Relaxed structures: YCo2Ga2

Films of YCo2Ga2 with (100) faces were cut to different thicknesses. Each has the bulk's composition, and bare surfaces. The in-plane lattice was held at the bulk's, and all atoms relaxed.

The (100) surface of YCo2Ga2 (P4/nmm), 4.0 Å film, relaxed in PBEsol:
10
Lattice="4.0264 0 0 0 9.5648 0 0 0 15.0131" pbc="T T F"
Ga 2.013 4.246 6.025
Ga 0 1.64 6.389
Y 0 7.117 6.615
Co 2.013 0.193 7.097
Co 0 3.923 7.085
Co 2.013 5.642 7.928
Co 0 9.372 7.916
Y 2.013 2.448 8.398
Ga 2.013 7.925 8.624
Ga 0 5.319 8.988

The (100) surface of YCo2Ga2 (P4/nmm), 6.0 Å film, relaxed in PBEsol:
15
Lattice="4.0264 0 0 0 9.5648 0 0 0 17.0261" pbc="T T F"
Ga 0 1.175 6.363
Ga 2.013 4.741 6.404
Co 0 3.52 6.457
Y 0 7.242 6.727
Co 2.013 0.255 6.978
Y 2.013 2.439 8.513
Ga 0 4.668 8.513
Co 2.013 5.951 8.513
Ga 2.013 8.187 8.513
Co 0 9.481 8.513
Co 2.013 0.255 10.048
Y 0 7.242 10.299
Co 0 3.52 10.57
Ga 2.013 4.741 10.622
Ga 0 1.175 10.663

The (100) surface of YCo2Ga2 (P4/nmm), 8.1 Å film, spin-polarized, relaxed in PBEsol:
20
Lattice="4.0264 0 0 0 9.5648 0 0 0 19.0392" pbc="T T F"
Ga 2.013 4.635 5.876
Ga 0 1.454 6.462
Co 0 3.851 6.649
Y 0 7.163 6.752
Co 2.013 0.137 7.13
Co 2.013 5.757 7.991
Y 2.013 2.499 8.362
Co 0 9.539 8.42
Ga 0 4.73 8.745
Ga 2.013 8.049 8.757
Ga 0 1.516 10.283
Ga 2.013 4.835 10.294
Co 2.013 0.026 10.62
Y 0 7.066 10.678
Co 0 3.807 11.048
Co 0 9.428 11.909
Y 2.013 2.402 12.288
Co 2.013 5.714 12.39
Ga 2.013 8.11 12.577
Ga 0 4.93 13.163
